Tetragonal Ta8Ge from first principles

This crystal was derived from Ta8Sn (I4/mmm) by replacing Sn by Ge.

Structure relaxed by r2SCAN in our DFT code. Relaxed separately: the hybrid HSE06 (our DFT code), PBEsol (our DFT code) and the machine-learned potential PET-OMat-S.

Computing times, on virtual CPUs of a shared AMD EPYC server
Method | k-points | One run
r2SCAN (our DFT code) | 9×9×9 | 87 s on 1 CPU
r2SCAN (VASP) | 9×9×9 | not given
PBEsol (our DFT code) | 9×9×9 | 58 s on 1 CPU
OFR2 (VASP) | 9×9×9 | not given
r2SCAN+rVV10 (our DFT code) | 9×9×9 | 64 s on 1 CPU
HSE06 (our DFT code) | 9×9×9 | 66 s on 16 CPUs
HISS (our DFT code) | 9×9×9 | 68 s on 16 CPUs
PET-OMat-S | n/a | under 1 s on 1 CPU
One run is the wall time to compute the 9-atom cell from scratch, at fixed geometry with those k-points, plus any analysis of its bands, orbitals and charges, which differs between methods.

HSE06 tends to make a metal's bands too wide and its moments too large, so a GGA is often nearer to measurement. The density of states is a broadened average over interpolated bands, and can be 20% or more from the value at the Fermi level itself.

The crystal is tetragonal (I4/mmm). Its primitive cell in extended XYZ format, in Å:
9
Lattice="0 0 -3.4338 4.8177 -4.8177 -1.7169 -4.8177 -4.8177 1.7169" pbc="T T T"
Ge 0 0 0
Ta -1.576 -1.576 -1.717
Ta -3.242 -3.242 0
Ta 1.576 -1.576 -1.717
Ta 3.242 -3.242 -3.434
Ta -1.629 -4.818 -1.717
Ta 1.629 -4.818 -1.717
Ta 0 -6.447 0
Ta 0 -3.189 0

Property | r2SCAN | HSE06 | PBEsol | PET-OMat-S
Formation energy (eV/atom) | −0.066 | −0.109 | −0.063 | −0.055
Volume per atom (Å³) | 17.71 | 17.75 | 17.36 | 17.95
Bulk modulus (GPa) | n/a | n/a | n/a | 180
Density of states at E_F (states/eV per atom) | 0.80 | 0.63 | 0.91 | n/a
Highest phonon at Γ (cm⁻¹) | n/a | n/a | 193 | 186

It has no band gap in r2SCAN, and the states at the Fermi level are mainly Ta d. It has none in HSE06 or HISS either.

At 0 K, PBEsol finds no imaginary vibration at the zone centre.